FeVO4 (Cmmm)

This crystal was built from MnVO4 (Cmmm; itself made from VO2 by substitution) by replacing Mn by Fe.

The geometry is from PBEsol (VASP, 520 eV cutoff) under symmetry constraints. Single-point runs followed with LAK (VASP). Values from the machine-learned potential PET-OMat-S follow a separate relaxation.

Computing times, on virtual CPUs of a shared server
Method | k-points | One run
PBEsol (VASP) | 8×8×13 | 3.3 min on 2 CPUs
LAK (VASP) | 8×8×13 | 19 min on 2 CPUs
PET-OMat-S | n/a | under 1 s on 1 CPU
One run is the wall time to compute the 6-atom cell from scratch, at fixed geometry with those k-points, plus any analysis of its bands, orbitals and charges, which differs between methods.

A machine-learned potential finds that this structure, once disturbed, distorts and gains at least 31 meV per atom. The density of states is a broadened average over interpolated bands, and can be 20% or more from the value at the Fermi level itself. PBEsol often misses the gap of magnetic compounds like this one. Bulk FeVO4 was computed with parallel spins. At its relaxed geometry under PBEsol, the lower of two antiparallel starts ends about 30 meV per magnetic atom higher, and no other order was tried.

The crystal is orthorhombic, Cmmm (No. 65), with a = 6.276 Å, b = 6.313 Å, c = 2.764 Å. Its sites are O 4g (0.301, 0, 0), 4j (0, 0.201, 1/2); V 2a (0, 0, 0); Fe 2c (0, 1/2, 1/2).

At 0 K, PET-OMat-S finds it unstable, with imaginary vibration at the zone centre (down to 307i cm⁻¹).

Formation energy (eV/atom): PBEsol gives −1.918
Spin moment per atom (μB): PBEsol gives 0.26, LAK gives 0.35
Volume per atom (Å³): PBEsol gives 9.13, PET-OMat-S gives 10.49
Bulk modulus (GPa): PET-OMat-S gives 169
Density of states at E_F (states/eV per atom): PBEsol gives 0.70, LAK gives 0.36

It has no band gap in PBEsol, and the states at the Fermi level are mainly Fe d and V d.